Relaxed structures: GeSe2

In GeSe2, one Se atom in 16 was replaced by P or Cl. All runs used one cell of 24 atoms, in which the atoms and the lattice relaxed.

P substituting for Se in GeSe2 (I-42d), 1 in 16, spin-polarized, relaxed in PBE (GPAW):
24
Lattice="5.9584 5.9908 0.0209 -5.9584 5.9908 -0.0209 0.0326 -5.9908 9.7229" pbc="T T T"
Ge -0.024 5.966 0.022
Se -1.41 1.548 1.182
Se -4.532 4.516 1.206
Se 1.445 4.517 1.245
Se -1.444 7.516 1.216
Ge 0.002 9 2.441
Ge 0.083 2.942 2.465
Se -1.428 4.409 3.645
P 1.502 1.487 3.651
Se 4.431 4.409 3.658
Se 1.502 7.566 3.651
Ge 2.921 2.942 4.838
Ge -2.956 3.009 4.84
Se 1.578 -1.475 6.076
Se -1.511 1.525 6.065
Se 4.414 1.548 6.12
Se 1.559 4.517 6.058
Ge -2.931 -0.025 7.26
Ge 3.012 0.013 7.308
Se -1.461 -1.46 8.502
Se -4.413 1.422 8.479
Se 1.491 1.422 8.526
Se -1.461 4.563 8.502
Ge 0.024 -5.978 9.718

Cl substituting for Se in GeSe2 (I-42d), 1 in 16, spin-polarized, relaxed in PBE (GPAW):
24
Lattice="6.1332 6.0222 0.1024 -6.1332 6.0222 -0.1024 0.1591 -6.0222 9.8055" pbc="T T T"
Se -1.592 1.357 1.108
Se 1.328 4.454 1.124
Se -4.684 4.55 1.106
Se -1.365 7.57 1.263
Ge -0.194 2.957 2.28
Ge 0.105 9.039 2.478
Se -1.605 4.434 3.544
Cl 1.593 2.075 3.703
Se 1.593 7.599 3.703
Se 4.791 4.434 3.861
Ge -3.052 3.016 4.825
Ge 3.38 2.957 5.125
Se -1.582 1.547 6.04
Se 1.736 -1.472 6.196
Se 4.778 1.357 6.297
Se 1.858 4.454 6.281
Ge -2.945 0.041 7.332
Ge 3.245 -0.08 7.45
Se -4.529 1.415 8.509
Se -1.394 -1.324 8.554
Se 1.741 1.415 8.599
Se -1.394 4.487 8.554
Ge 0.157 0.041 9.777
Ge 0.1 5.942 9.761
